WPt3Cu2 (P4/mmm)

The starting structure is a calculated one from the Alexandria database (agm005772585).

r2SCAN: meta-GGA DFT (our DFT code), gave the structure
PBEsol: plane-wave DFT (our DFT code), relaxed for itself

Computing times, on virtual CPUs of a shared Intel Xeon server
Method | k-points | One run
r2SCAN (our DFT code) | 12×12×3 | 94 s on 1 CPU
PBEsol (our DFT code) | 12×12×3 | 57 s on 1 CPU
MS-PBEl (VASP) | 12×12×3 | not given
r2SCAN+SOC (our DFT code) | 12×12×3 | 2.9 min on 1 CPU
HSE06 (our DFT code) | 10×10×3 | 76 s on 4 CPUs
One run is the wall time to compute the 6-atom cell from scratch, at fixed geometry with those k-points, plus any analysis of its bands, orbitals and charges, which differs between methods.

The plasma energy is the unscreened one, from the bands' slopes on the Fermi surface, which was sampled on a fine grid of its own, and not on the k-mesh. It is not the plasmon's energy, which is shifted by transitions between bands. Among metals that have been measured, Drude fits to optical data mostly come within 10% of such values for simple and noble metals. They are up to about 40% lower for transition metals and their compounds, and lower still for strongly correlated ones. The mean over directions is a root mean square. Spin-orbit coupling can matter with Pt and W: in tests on metals with 5d elements, it lowered the plasma energy by 5% typically and 17% at most. The resistivity is only the part that phonons cause in a perfect, ordered crystal, by the Boltzmann equation with harmonic phonons and no thermal expansion. In tests, half of 74 compounds measured 1.1 to 2 times r2SCAN's value, or 1.2 to 2.1 times PBEsol's, in part from their defects. A quarter measured more, carbides often several times as much, and a few about a third less than was computed. Spin-orbit coupling is left out, and can matter with Pt or W: in tests with Ta, W, Re, Ir and Pt, leaving it out put the resistivity 4 to 36% low. The mean over directions is the inverse of the mean conductivity, and is near a polycrystal's value.

data_WPt3Cu2
_symmetry_space_group_name_H-M 'P4/mmm'
_symmetry_Int_Tables_number 123
_cell_length_a 2.781
_cell_length_b 2.781
_cell_length_c 10.92
_cell_angle_alpha 90
_cell_angle_beta 90
_cell_angle_gamma 90
loop_
_atom_site_label
_atom_site_fract_x
_atom_site_fract_y
_atom_site_fract_z
Cu1 0 0 0.3421
W1 0 0 0
Pt1 0.5 0.5 0.5
Pt2 0.5 0.5 0.1742

At 0 K, r2SCAN finds an imaginary vibration in a supercell of 432 atoms, which may only come from too few k-points, though PBEsol finds no imaginary vibration in a supercell of 300 atoms.

Property | r2SCAN | PBEsol
Formation energy (eV/atom) | −0.228 | −0.222
Volume per atom (Å³) | 14.07 | 13.87
Resistivity from phonons at 300 K (mean over directions), in μΩ cm | n/a | 11.6
Drude plasma energy (mean over directions), in eV | 5.49 | 5.48

It has no band gap in r2SCAN, and the states at the Fermi level are mainly Pt d and W d. It has none in HSE06 either.